Orthorhombic YScPt4Zn6 from first principles

YScPt4Zn6 was modelled from ScPt2Zn3 (P6/mmm) by replacing 50% of the Sc by Y in an ordered pattern.

Method
The DFT code relaxed the cell in r2SCAN, with the DFT code's soft PAW datasets, plane waves to 500 eV, Gaussian smearing of 0.1 eV. A copy was also relaxed with the hybrid HSE06, PBEsol and the machine-learned potential MACE-MPA-0.

Computing times, on virtual CPUs of a shared Intel Xeon server
Method | k-points | One run
r2SCAN | 7×7×7 | 3.9 min on 2 CPUs
PBEsol | 7×7×7 | 4.2 min on 1 CPU
r2SCAN+SOC | 7×7×7 | 4.9 min on 4 CPUs
HSE06 | 7×7×7 | 2.6 min on 16 CPUs
HSEsol | 7×7×7 | 5.3 min on 16 CPUs
MACE-MPA-0 | n/a | under 1 s on 1 CPU
One run is the wall time to compute the 12-atom cell from scratch, at fixed geometry with those k-points, plus any analysis of its bands, orbitals and charges, which differs between methods.

HSE06 tends to make a metal's bands too wide and its moments too large, so a GGA is often nearer to measurement. The density of states is a broadened average over interpolated bands, and can be 20% or more from the value at the Fermi level itself.

Structure
The crystal is orthorhombic (Immm). Its primitive cell in extended XYZ format, in Å:
12
Lattice="-5.1952 0 0 -2.5976 -4.486 4.2658 -2.5976 4.486 4.2658" pbc="T T T"
Y 0 0 0
Sc -5.195 0 4.266
Zn -3.896 -2.243 2.133
Zn -1.299 2.243 2.133
Zn -2.598 0 2.103
Zn -7.793 0 6.429
Zn -3.896 2.243 2.133
Zn -1.299 -2.243 2.133
Pt -5.195 -2.931 4.266
Pt -2.598 1.448 4.266
Pt -5.195 2.931 4.266
Pt -2.598 -1.448 4.266

Properties
Property | r2SCAN | HSE06 | PBEsol | MACE-MPA-0
Formation energy (eV/atom) | −0.765 | −0.814 | −0.697 | −0.708
Volume per atom (Å³) | 16.57 | 16.81 | 16.29 | 16.95
Bulk modulus (GPa) | n/a | n/a | 144 | 119
Density of states within 0.4 eV of E_F (states/eV per atom) | 0.46 | 0.41 | 0.48 | n/a
Shear modulus (GPa) | n/a | n/a | 59 | 49
Debye temperature from elasticity (K) | n/a | n/a | 304 | 278

It has no band gap in r2SCAN. It has none in HSE06 or HSEsol either.

Stability
At 0 K, r2SCAN finds no imaginary vibration at the zone centre.